Computed properties of Ta2WMoP4 (P3m1)

The starting structure is that of MoP (P-6m2), with 1/2 of the Mo replaced by Ta and 1/4 of the Mo replaced by W in one ordered arrangement.

Method
PBEsol: plane-wave DFT (VASP), gave the structure
SevenNet-l3i5: machine-learned potential, relaxed for itself

Computing times, on virtual CPUs of a shared server
Method | k-points | One run
PBEsol (VASP) | 14×14×3 | 2.6 min on 2 CPUs
r2SCAN (VASP) | 14×14×3 | 7.4 min on 2 CPUs
SevenNet-l3i5 | n/a | under 1 s on 1 CPU
One run is the wall time to compute the 8-atom cell from scratch, at fixed geometry with those k-points, plus any analysis of its bands, orbitals and charges, which differs between methods.

The density of states is a broadened average over interpolated bands, and can be 20% or more from the value at the Fermi level itself. The formation energy's elemental references include orthorhombic P.

Structure
{"space_group": "P3m1 (No. 156)", "abc_angstrom": [3.246, 3.246, 12.999], "angles": [90, 90, 120], "sites": [["P", "1b", 0.3333, 0.6667, 0.1248], ["P", "1b", 0.3333, 0.6667, 0.3817], ["P", "1b", 0.3333, 0.6667, 0.6254], ["P", "1b", 0.3333, 0.6667, 0.8682], ["Mo", "1a", 0, 0, 0.7463], ["Ta", "1a", 0, 0, 0.9962], ["Ta", "1a", 0, 0, 0.2533], ["W", "1a", 0, 0, 0.5041]]}

Properties
Property | Method and value
Formation energy (eV/atom) | PBEsol gives −0.804, SevenNet-l3i5 gives −0.805
Volume per atom (Å³) | PBEsol gives 14.83, SevenNet-l3i5 gives 15.33
Bulk modulus (GPa) | SevenNet-l3i5 gives 222
Density of states at E_F (states/eV per atom) | PBEsol gives 0.41

It has no band gap in PBEsol, and the states at the Fermi level are mainly Ta d, Mo d and W d.

Stability
At 0 K, SevenNet-l3i5 finds it unstable, with imaginary vibration in a supercell of 32 atoms (down to 64i cm⁻¹).